Computed properties of SrPbW2O8 (I-4)

This crystal was modelled from PbWO4 (I41/a) by replacing 50% of the Pb by Sr in an ordered pattern.

Structure relaxed by PBEsol in the program VASP. Also run on that structure: the hybrid HSE06@PBE (GPAW). Relaxed separately: the machine-learned potential PET-OMAD-S.

Computing times, on virtual CPUs of a shared Intel Xeon server
Method | k-points | One run
PBEsol (VASP) | 5×5×5 | not given
r2SCAN (GPAW) | 5×5×5 | 12 min on 4 CPUs
HSE06@PBE (GPAW) | 3×3×3 | 3.4 min on 4 CPUs
PET-OMAD-S | n/a | under 1 s on 1 CPU
One run is the wall time to compute the 12-atom cell from scratch, at fixed geometry with those k-points, plus any analysis of its bands, orbitals and charges, which differs between methods.

Spin-orbit coupling is left out of the properties listed below, though the crystal holds Pb and W. The thermal expansion is from quasi-harmonic theory to first order, for the perfect crystal. Against 85 measured crystals, PBEsol's mean coefficient was typically 8% off in insulators and 12% in metals, mostly too low, and one time in ten a quarter off or more. The phonons were computed in supercells, with k-meshes of their own. The learned potential's expansion is only a rough guide: typically 10% off PBEsol's, and at times a third or more.

The crystal is tetragonal (I-4). Its primitive cell in extended XYZ format, in Å:
12
Lattice="-5.4437 0 0 0 5.4437 0 2.7218 -2.7218 -5.9371" pbc="T T T"
O -4.641 4.173 -0.988
O 1.446 -0.78 -3.97
O -1.446 0.78 -3.97
O -0.803 1.271 -0.988
O -1.942 4.168 -1.967
O 1.451 1.919 -4.949
O -1.451 -1.919 -4.949
O -3.502 1.275 -1.967
W 0 0 0
W -2.722 0 -2.969
Sr -2.722 2.722 0
Pb 0 2.722 -2.969

Band gap (eV): PBEsol gives 3.41, HSE06@PBE gives 4.74
Formation energy (eV/atom): PBEsol gives −2.329
Volume per atom (Å³): PBEsol gives 14.66, PET-OMAD-S gives 14.64
Mean linear thermal expansion coefficient at 300 K (10⁻⁶/K): PBEsol gives 12.7, PET-OMAD-S gives 12.9

In PBEsol the gap is indirect; the valence edge is mainly O p and Pb s; the conduction edge is mainly W d.

At 0 K, PBEsol finds no imaginary vibration at the zone centre.